Relaxed structures: Ta3Mo5

One point defect at a time was put into Ta3Mo5: Ta vacancy; H interstitial. The perfect cell has 32 atoms. Its lattice was held, and the atoms relaxed.

Ta3Mo5 (Im-3m), relaxed in r2SCAN+D3(BJ)+SOC:
{"group": "Im-3m", "cell": {"a": 6.374}, "sites": [["Mo", "2a", 0, 0, 0], ["Mo", "8c", 0.25, 0.25, 0.25], ["Ta", "6b", 0, 0, 0.5]]}

A neutral Ta vacancy in Ta3Mo5 (Im-3m), 32-atom cell, relaxed in r2SCAN:
{"group": "I4/mmm", "cell": {"a": 9.052, "c": 12.802}, "sites": [["Mo", "4c", 0, 0.5, 0], ["Mo", "4e", 0, 0, 0.2497], ["Mo", "16n", 0, 0.2445, 0.1231], ["Mo", "16n", 0, 0.2518, 0.3745], ["Ta", "2b", 0, 0, 0.5], ["Ta", "4d", 0, 0.5, 0.25], ["Ta", "8f", 0.25, 0.25, 0.25], ["Ta", "8h", 0.2493, 0.2493, 0.5]]}

A neutral Ta vacancy in Ta3Mo5 (Im-3m), 32-atom cell, relaxed in PBEsol:
{"group": "I4/mmm", "cell": {"a": 8.996, "c": 12.723}, "sites": [["Mo", "4c", 0, 0.5, 0], ["Mo", "4e", 0, 0, 0.2495], ["Mo", "16n", 0, 0.2451, 0.1233], ["Mo", "16n", 0, 0.2516, 0.3747], ["Ta", "2b", 0, 0, 0.5], ["Ta", "4d", 0, 0.5, 0.25], ["Ta", "8f", 0.25, 0.25, 0.25], ["Ta", "8h", 0.2498, 0.2498, 0.5]]}

A neutral Ta vacancy in Ta3Mo5 (Im-3m), 32-atom cell, relaxed in r2SCAN+D3(BJ)+SOC:
{"group": "I4/mmm", "cell": {"a": 9.014, "c": 12.747}, "sites": [["Mo", "4c", 0, 0.5, 0], ["Mo", "4e", 0, 0, 0.2497], ["Mo", "16n", 0, 0.2443, 0.1229], ["Mo", "16n", 0, 0.2518, 0.3745], ["Ta", "2b", 0, 0, 0.5], ["Ta", "4d", 0, 0.5, 0.25], ["Ta", "8f", 0.25, 0.25, 0.25], ["Ta", "8h", 0.2493, 0.2493, 0.5]]}

A neutral H interstitial in Ta3Mo5 (Im-3m), 32-atom cell, relaxed in r2SCAN:
33
Lattice="-6.401 6.401 0 0 -6.401 6.401 0 6.401 6.401" pbc="T T T"
Ta -3.198 3.202 0.007
Mo -1.602 1.597 1.601
Mo -4.799 4.795 1.599
Ta -0.049 -0.035 3.2
Mo -3.199 3.193 3.2
Ta -0.005 3.206 3.2
H -4.802 7.312 3.2
Mo -1.608 -1.609 4.802
Mo -4.8 1.601 4.798
Mo -1.602 1.597 4.8
Mo -4.799 4.795 4.802
Mo -1.592 4.794 4.805
Mo -4.805 8.015 4.854
Ta -0.003 -3.197 6.392
Ta -3.2 -0.002 6.396
Mo -0.003 -0.003 6.406
Ta -3.198 3.202 6.394
Ta -0.003 3.203 6.41
Ta -3.2 6.399 6.406
Mo -0.003 6.398 6.396
Mo -4.805 1.614 7.948
Mo -1.592 -1.607 7.997
Mo -1.6 1.595 8.001
Mo -4.801 4.799 8.001
Mo -1.608 4.792 8
Mo -4.8 8.002 8.004
Ta -3.152 -0.034 9.601
Mo -3.187 3.211 9.601
Ta -6.396 6.395 9.601
Ta -3.206 6.397 9.601
Ta -6.399 9.593 9.601
Mo -1.6 1.595 11.202
Mo -4.801 4.799 11.202

A neutral H interstitial in Ta3Mo5 (Im-3m), 32-atom cell, relaxed in PBEsol:
33
Lattice="-6.3613 6.3613 0 0 -6.3613 6.3613 0 6.3613 6.3613" pbc="T T T"
Ta -3.177 3.183 0.008
Mo -1.592 1.587 1.59
Mo -4.77 4.766 1.589
Ta -0.049 -0.036 3.181
Mo -3.179 3.173 3.181
Ta -0.004 3.183 3.181
H -4.772 7.276 3.181
Mo -1.598 -1.6 4.773
Mo -4.771 1.591 4.768
Mo -1.592 1.587 4.771
Mo -4.77 4.766 4.772
Mo -1.582 4.763 4.776
Mo -4.775 7.967 4.829
Ta -0.004 -3.177 6.352
Ta -3.18 -0.002 6.356
Mo -0.003 -0.003 6.367
Ta -3.177 3.183 6.353
Ta -0.004 3.184 6.371
Ta -3.18 6.359 6.367
Mo -0.003 6.358 6.356
Mo -1.582 -1.598 7.947
Mo -4.775 1.606 7.894
Mo -1.598 4.762 7.95
Mo -1.59 1.585 7.951
Mo -4.771 4.769 7.951
Mo -4.771 7.952 7.955
Ta -3.132 -0.034 9.542
Mo -3.169 3.189 9.542
Ta -6.356 6.355 9.542
Ta -3.186 6.357 9.542
Ta -6.36 9.534 9.542
Mo -1.59 1.585 11.133
Mo -4.771 4.769 11.133

A neutral H interstitial in Ta3Mo5 (Im-3m), 32-atom cell, relaxed in r2SCAN+D3(BJ)+SOC:
33
Lattice="-6.3736 6.3736 0 0 -6.3736 6.3736 0 6.3736 6.3736" pbc="T T T"
Ta -3.184 3.189 0.007
Mo -1.594 1.59 1.593
Mo -4.779 4.775 1.592
Ta -0.049 -0.035 3.187
Mo -3.185 3.18 3.187
Ta -0.004 3.191 3.187
H -4.781 7.279 3.187
Mo -1.601 -1.602 4.782
Mo -4.78 1.594 4.777
Mo -1.594 1.59 4.78
Mo -4.779 4.775 4.782
Mo -1.585 4.773 4.785
Mo -4.784 7.981 4.833
Ta -0.003 -3.184 6.365
Ta -3.186 -0.002 6.369
Mo -0.003 -0.003 6.378
Ta -3.184 3.189 6.366
Ta -0.003 3.19 6.382
Ta -3.186 6.372 6.378
Mo -0.003 6.371 6.369
Mo -4.784 1.608 7.914
Mo -1.585 -1.601 7.963
Mo -1.593 1.589 7.967
Mo -4.78 4.779 7.966
Mo -1.601 4.772 7.966
Mo -4.78 7.968 7.97
Ta -3.138 -0.033 9.56
Mo -3.174 3.197 9.56
Ta -6.368 6.368 9.56
Ta -3.193 6.37 9.56
Ta -6.372 9.552 9.56
Mo -1.593 1.589 11.154
Mo -4.78 4.779 11.155
